Crystal record: LuMnFe11 (Imm2)

The starting structure is that of TbTiFe11 (Imm2), with Tb replaced by Lu, and Ti replaced by Mn.

VASP relaxed the atoms and the lattice in PBE, with PBE PAW potentials (Mn_pv, Fe_pv, Lu_3), a 520 eV cutoff, Gaussian smearing of 0.1 eV and 7×7×7 k-points along the computed cell's own vectors. The spins are collinear and spin–orbit coupling is left out, so no moment has an orbital part. An atom's moment is the part within a sphere round it, so the atoms' moments needn't add up to the cell's. In a test, such moments on V to Ni lay typically 0.2 to 0.4 μB from measured ordered moments.

Computing times, on virtual CPUs of a shared Intel Xeon server
Method | k-points | Work | Runs | Total CPU time
PBE (VASP) | 7×7×7 | 1 cell of 13 atoms, relaxed | 7 | 100 h
A total includes any relaxation, mostly from another method's geometry, and further runs for band edges, spin states, other properties or references, whose cells and meshes can differ.

The PBE formation energy is against the pure elements, each relaxed by the same method, and has no fitted corrections. In a test on known compounds, such values lay typically 0.05 eV per atom from measured enthalpies, and over 0.18 in one case of ten. It doesn't show whether the crystal is stable against other compounds.

The crystal is orthorhombic (Imm2). Its 13-atom cell in fractional coordinates:
a, b, c = 6.357, 6.357, 6.357 Å; α, β, γ = 136.96°, 98.71°, 96.76°
Mn 0.6375 0.6375 0
Fe 0.2281 0.7281 0.5
Fe 0.7678 0.2678 0.5
Fe 0.7825 0.5 0.2824
Fe 0.2176 0.5 0.7176
Fe 0.5025 0.4999 0.5024
Fe 0.5025 0.0001 0.0025
Fe 0.9975 0.4999 0.9975
Fe 0.9975 0.0001 0.4976
Fe 0.3662 0.3662 0
Fe 0.354 0.9973 0.3567
Fe 0.6406 0.9973 0.6433
Lu 0.0057 0.0057 0

Spin moments in μB, in the same order of atoms:
PBE: −2.65 2.26 1.96 2.18 2.18 1.81 1.81 1.81 1.81 2.34 2.42 2.42 −0.33

Net spin moment of the 13-atom cell: PBE gives 19.64 μB
Formation energy: PBE gives −0.018 eV/atom
Volume: PBE gives 12.54 Å³ per atom

In PBE the state given has antiparallel spins that don't cancel, and no gap or one of under 0.1 eV. Its spins started with sizes of 4 μB on Mn and 3 μB on Fe. The crystal was relaxed from a start with parallel spins. No other order was tried, so the true one is left open. The relaxation kept the symmetry of the atoms and their starting spins. Any distortions of under 0.02 Å were then averaged out.